Relaxed structures: In2PSb

Films of In2PSb were cut with (001) or (010) faces. Each has the bulk's composition, and bare surfaces. Indices refer to the conventional cell of the ordered crystal (P21/m). The in-plane lattice was held at the bulk's, and all atoms relaxed.

The (001) surface of In2PSb (P21/m), 10.8 Å film, relaxed in r2SCAN (VASP):
8
Lattice="3.1981 0 0 0 5.5865 0 0 0 20.8298" pbc="T T F"
Sb 0.778 4.19 6.302
In 0.777 1.397 7.149
In 2.377 4.19 9.13
P 2.376 1.397 9.35
P 0.776 4.19 11.48
In 0.774 1.397 11.7
In 2.374 4.19 13.681
Sb 2.373 1.397 14.527

The (001) surface of In2PSb (P21/m), 10.8 Å film, relaxed in PBEsol (Quantum ESPRESSO):
8
Lattice="3.1435 0 0 0 5.5085 0 0 0 20.8298" pbc="T T F"
Sb 0.761 4.131 6.256
In 0.763 1.377 7.133
In 2.337 4.131 9.104
P 2.334 1.377 9.344
P 0.763 4.131 11.486
In 0.761 1.377 11.726
In 2.335 4.131 13.696
Sb 2.336 1.377 14.574
